Relaxed structures: AgAlO2

The amount of Hg in strained AgAlO2 was varied, by putting it in place of one Al atom in cells of 32 and 16 atoms. In each cell the atoms and the lattice normal to the strained plane relaxed.

AgAlO2 (P63/mmc), under +1% of biaxial strain in the (0001) plane, relaxed in PBEsol (VASP):
{"group": "P6_3/mmc", "cell": {"a": 2.911, "c": 12.144}, "sites": [["Ag", "2c", "1/3", "2/3", 0.25], ["Al", "2a", 0, 0, 0], ["O", "4f", "1/3", "2/3", 0.0782]]}

Hg substituting for Al in AgAlO2 (P63/mmc), under +1% of biaxial strain in the (0001) plane, 12.5% Hg, spin-polarized, relaxed in PBEsol (VASP):
{"group": "P-3m1", "cell": {"a": 5.822, "c": 12.292}, "sites": [["Ag", "2d", "1/3", "2/3", 0.749], ["Ag", "6i", 0.1686, 0.3372, 0.2536], ["Al", "1b", 0, 0, 0.5], ["Al", "3e", 0, 0.5, 0], ["Al", "3f", 0, 0.5, 0.5], ["Hg", "1a", 0, 0, 0], ["O", "2d", "1/3", "2/3", 0.5779], ["O", "2d", "1/3", "2/3", 0.9194], ["O", "6i", 0.1664, 0.3329, 0.423], ["O", "6i", 0.1877, 0.3755, 0.0859]]}

Hg substituting for Al in AgAlO2 (P63/mmc), under +1% of biaxial strain in the (0001) plane, 25% Hg, spin-polarized, relaxed in PBEsol (VASP):
16
Lattice="-1.4554 -2.5209 0 2.9109 0 0 0 0 25.2748" pbc="T T T"
Hg 0 0 0
O 1.455 -0.84 1.544
Ag 1.455 -0.84 3.528
O 1.455 -0.84 5.616
Al 0 0 6.565
O 0 -1.681 7.515
Ag 0 -1.681 9.601
O 0 -1.681 11.688
Al 0 0 12.637
O 1.455 -0.84 13.587
Ag 1.455 -0.84 15.674
O 1.455 -0.84 17.76
Al 0 0 18.71
O 0 -1.681 19.659
Ag 0 -1.681 21.747
O 0 -1.681 23.731
